Tetragonal Y2InGa2Sb5 from first principles

This crystal was built from Sc2InGa2N5 (I4mm; itself made from ScN by substitution) by replacing Sc by Y, then replacing N by Sb.

We optimised the atoms and lattice with plane-wave r2SCAN in VASP, keeping the symmetry. For comparison we relaxed it with PBEsol (VASP), the machine-learned potential MACE-MPA-0 and OFR2 (VASP).

Computing times, on virtual CPUs of a shared Intel Xeon server
Method | k-points | One run
r2SCAN (VASP) | 8×8×8 | 3.2 min on 8 CPUs
PBEsol (VASP) | 8×8×8 | 3.3 min on 4 CPUs
LAK (VASP) | 8×8×8 | 5.6 min on 6 CPUs
OFR2 (VASP) | 8×8×8 | 12 min on 12 CPUs
HSE06 (VASP) | 4×4×4 | 33 min on 16 CPUs
MACE-MPA-0 | n/a | under 1 s on 1 CPU
One run is the wall time to compute the 10-atom cell from scratch, at fixed geometry with those k-points, plus any analysis of its bands, orbitals and charges, which differs between methods.

A machine-learned potential finds that this structure, once disturbed, distorts and gains at least 61 meV per atom. OFR2 is an orbital-free form of r2SCAN, made for metals, which takes the density's Laplacian in place of the kinetic energy density. The density of states is a broadened average over interpolated bands, and can be 20% or more from the value at the Fermi level itself.

The crystal is tetragonal (I4mm). Its primitive cell in extended XYZ format, in Å:
10
Lattice="0 -4.2794 0 -4.2794 0 0 2.1397 -2.1397 -15.0817" pbc="T T T"
Sb 0 -4.279 -2.935
Sb -2.14 -2.14 -5.808
Sb 0 -4.279 -9.008
Sb -2.14 -2.14 -12.191
Sb -2.14 -2.14 -0.205
Y -2.14 -2.14 -9.021
Y 0 -4.279 -12.141
Ga 0 -4.279 -0.104
Ga -2.14 -2.14 -2.986
In 0 -4.279 -5.929

At 0 K, MACE-MPA-0 finds it unstable, with imaginary vibration at the zone centre (down to 38i cm⁻¹).

Method | Formation energy (eV/atom) | Volume per atom (Å³) | Density of states at E_F (states/eV per atom)
r2SCAN | −0.436 | 27.62 | 0.41
PBEsol | −0.357 | 26.72 | 0.50
MACE-MPA-0 | −0.374 | 27.82 | n/a
OFR2 | −0.408 | 26.83 | 0.44

It has no band gap in r2SCAN. With 10×10×10 k-points in place of 8×8×8, r2SCAN gives a density of states at E_F of 0.47 states/eV per atom.